Relaxed structures: Pd5Al

In Pd5Al, every Al atom was replaced by Ga or Sn. Each began in the structure of Pd5Al, and the atoms and the lattice relaxed within its symmetry.

Pd5Al (Pmmn), relaxed in OFR2 (VASP):
{"group": "Pmmn", "origin": 2, "cell": {"a": 3.869, "b": 8.172, "c": 5.458}, "sites": [["Al", "2a", 0.25, 0.25, 0.6296], ["Pd", "2a", 0.25, 0.25, 0.1306], ["Pd", "4e", 0.25, 0.5832, 0.6223], ["Pd", "4e", 0.25, 0.5865, 0.1286]]}

Pd5Al (Pmmn), relaxed in HSE06 (our DFT code):
{"group": "Pmmn", "origin": 2, "cell": {"a": 3.865, "b": 8.242, "c": 5.514}, "sites": [["Al", "2a", 0.25, 0.25, 0.6301], ["Pd", "2a", 0.25, 0.25, 0.1294], ["Pd", "4e", 0.25, 0.5845, 0.6209], ["Pd", "4e", 0.25, 0.5868, 0.1307]]}

Pd5Ga (Pmmn), relaxed in PBEsol (our DFT code):
{"group": "Pmmn", "origin": 2, "cell": {"a": 3.869, "b": 8.181, "c": 5.46}, "sites": [["Ga", "2a", 0.25, 0.25, 0.6287], ["Pd", "2a", 0.25, 0.25, 0.1289], ["Pd", "4e", 0.25, 0.5834, 0.6226], ["Pd", "4e", 0.25, 0.5856, 0.1279]]}

Pd5Ga (Pmmn), relaxed in HSE06 (our DFT code):
{"group": "Pmmn", "origin": 2, "cell": {"a": 3.856, "b": 8.286, "c": 5.538}, "sites": [["Ga", "2a", 0.25, 0.25, 0.6298], ["Pd", "2a", 0.25, 0.25, 0.1293], ["Pd", "4e", 0.25, 0.5847, 0.6205], ["Pd", "4e", 0.25, 0.5863, 0.1298]]}

Pd5Sn (Pmmn), relaxed in PBEsol (our DFT code):
{"group": "Pmmn", "origin": 2, "cell": {"a": 4.005, "b": 8.259, "c": 5.539}, "sites": [["Pd", "2a", 0.25, 0.25, 0.1236], ["Pd", "4e", 0.25, 0.5827, 0.1263], ["Pd", "4e", 0.25, 0.5837, 0.6292], ["Sn", "2a", 0.25, 0.25, 0.6256]]}

Pd5Sn (Pmmn), relaxed in OFR2 (VASP):
{"group": "Pmmn", "origin": 2, "cell": {"a": 4.014, "b": 8.27, "c": 5.546}, "sites": [["Pd", "2a", 0.25, 0.25, 0.1236], ["Pd", "4e", 0.25, 0.5828, 0.1265], ["Pd", "4e", 0.25, 0.5837, 0.6292], ["Sn", "2a", 0.25, 0.25, 0.6257]]}

Pd5Sn (Pmmn), relaxed in HSE06 (our DFT code):
{"group": "Pmmn", "origin": 2, "cell": {"a": 4.042, "b": 8.313, "c": 5.563}, "sites": [["Pd", "2a", 0.25, 0.25, 0.1236], ["Pd", "4e", 0.25, 0.5836, 0.1284], ["Pd", "4e", 0.25, 0.5838, 0.6272], ["Sn", "2a", 0.25, 0.25, 0.6268]]}

Pd5Sn (Pmmn), held on the lattice of Pd5Al, relaxed in r2SCAN (our DFT code):
{"group": "Pmmn", "origin": 2, "cell": {"a": 3.874, "b": 8.234, "c": 5.504}, "sites": [["Pd", "2a", 0.25, 0.25, 0.1239], ["Pd", "4e", 0.25, 0.5829, 0.1264], ["Pd", "4e", 0.25, 0.5845, 0.6274], ["Sn", "2a", 0.25, 0.25, 0.6264]]}

Pd5Sn (Pmmn), held on the lattice of Pd5Al, relaxed in PBEsol (our DFT code):
{"group": "Pmmn", "origin": 2, "cell": {"a": 3.871, "b": 8.16, "c": 5.448}, "sites": [["Pd", "2a", 0.25, 0.25, 0.1239], ["Pd", "4e", 0.25, 0.5826, 0.1259], ["Pd", "4e", 0.25, 0.5841, 0.6283], ["Sn", "2a", 0.25, 0.25, 0.6259]]}

Pd5Sn (Pmmn), held on the lattice of Pd5Al, relaxed in HSE06 (our DFT code):
{"group": "Pmmn", "origin": 2, "cell": {"a": 3.867, "b": 8.24, "c": 5.513}, "sites": [["Pd", "2a", 0.25, 0.25, 0.1229], ["Pd", "4e", 0.25, 0.5831, 0.1276], ["Pd", "4e", 0.25, 0.585, 0.6264], ["Sn", "2a", 0.25, 0.25, 0.6263]]}
